Tetragonal Ti2RhAl8 from first principles

Ti2RhAl8 was derived from Ti2PdAl8 (P4/mmm) by replacing Pd by Rh.

We optimised the atoms and lattice with plane-wave r2SCAN in our DFT code, keeping the symmetry. For comparison we relaxed it with PBEsol (our DFT code).

Computing times, on virtual CPUs of a shared AMD EPYC server
Method | k-points | One run
r2SCAN (our DFT code) | 8×8×3 | 28 s on 1 CPU
PBEsol (our DFT code) | 8×8×3 | 21 s on 1 CPU
SCAN (VASP) | 8×8×3 | not given
HSE06 (our DFT code) | 8×8×3 | 44 s on 4 CPUs
One run is the wall time to compute the 11-atom cell from scratch, at fixed geometry with those k-points, plus any analysis of its bands, orbitals and charges, which differs between methods.

The resistivity is only the part that phonons cause in a perfect, ordered crystal, by the Boltzmann equation with harmonic phonons and no thermal expansion. In tests, half of 74 compounds measured 1.1 to 2 times r2SCAN's value, or 1.2 to 2.1 times PBEsol's, in part from their defects. A quarter measured more, carbides often several times as much, and a few about a third less than was computed. The mean over directions is the inverse of the mean conductivity, and is near a polycrystal's value.

Method | Formation energy (eV/atom) | Volume per atom (Å³) | Resistivity from phonons at 300 K (mean over directions), in μΩ cm | Bulk modulus (GPa)
r2SCAN | −0.531 | 15.83 | 20.6 | n/a
PBEsol | −0.483 | 15.74 | 20.7 | 116

It has no band gap in r2SCAN. It has none in HSE06 either.

At 0 K, r2SCAN finds no imaginary vibration in a supercell of 198 atoms.

The crystal is tetragonal (P4/mmm). Its primitive cell in JSON:
{"lattice_angstrom": [[4.0644, 0.0, 0.0], [0.0, 4.0644, 0.0], [0.0, 0.0, 10.5422]], "species": ["Al", "Al", "Al", "Al", "Al", "Al", "Al", "Al", "Ti", "Ti", "Rh"], "fractional": [[0.0, 0.5, 0.5], [0.5, 0.0, 0.5], [0.5, 0.5, 0.3139], [0.5, 0.5, 0.6861], [0.0, 0.5, 0.1326], [0.0, 0.5, 0.8674], [0.5, 0.0, 0.1326], [0.5, 0.0, 0.8674], [0.0, 0.0, 0.3166], [0.0, 0.0, 0.6834], [0.0, 0.0, 0.0]]}